Relaxed structures: ScIn2Al3N6

In ScIn2Al3N6, one In atom in 6 (site 1 of 2) was replaced by Zn or Sn. All runs used one cell of 36 atoms, in which the atoms and the lattice relaxed.

Zn substituting for In (site 1 of 2) in ScIn2Al3N6 (P3m1), 1 in 6, spin-polarized, relaxed in PBEsol (VASP):
{"group": "P31m", "cell": {"a": 5.652, "c": 16.273}, "sites": [["Al", "1a", 0, 0, 0.6818], ["Al", "2b", "1/3", "2/3", 0.6817], ["Al", "3c", 0, 0.3304, 0.9865], ["Al", "3c", 0, 0.6661, 0.8342], ["In", "2b", "1/3", "2/3", 0.1531], ["In", "3c", 0, 0.6734, 0.3356], ["N", "1a", 0, 0, 0.2748], ["N", "1a", 0, 0, 0.7985], ["N", "2b", "1/3", "2/3", 0.2832], ["N", "2b", "1/3", "2/3", 0.7982], ["N", "3c", 0, 0.318, 0.1019], ["N", "3c", 0, 0.3333, 0.6453], ["N", "3c", 0, 0.6651, 0.9507], ["N", "3c", 0, 0.6674, 0.4679], ["Sc", "3c", 0, 0.3337, 0.515], ["Zn", "1a", 0, 0, 0.1515]]}

Sn substituting for In (site 1 of 2) in ScIn2Al3N6 (P3m1), 1 in 6, relaxed in PBEsol (VASP):
{"group": "P31m", "cell": {"a": 5.683, "c": 16.386}, "sites": [["Al", "1a", 0, 0, 0.6816], ["Al", "2b", "1/3", "2/3", 0.6816], ["Al", "3c", 0, 0.3333, 0.9828], ["Al", "3c", 0, 0.6665, 0.8324], ["In", "2b", "1/3", "2/3", 0.1551], ["In", "3c", 0, 0.6686, 0.3384], ["N", "1a", 0, 0, 0.2774], ["N", "1a", 0, 0, 0.7982], ["N", "2b", "1/3", "2/3", 0.284], ["N", "2b", "1/3", "2/3", 0.798], ["N", "3c", 0, 0.3277, 0.098], ["N", "3c", 0, 0.3332, 0.6468], ["N", "3c", 0, 0.6662, 0.9489], ["N", "3c", 0, 0.6673, 0.4708], ["Sc", "3c", 0, 0.3336, 0.5167], ["Sn", "1a", 0, 0, 0.1508]]}
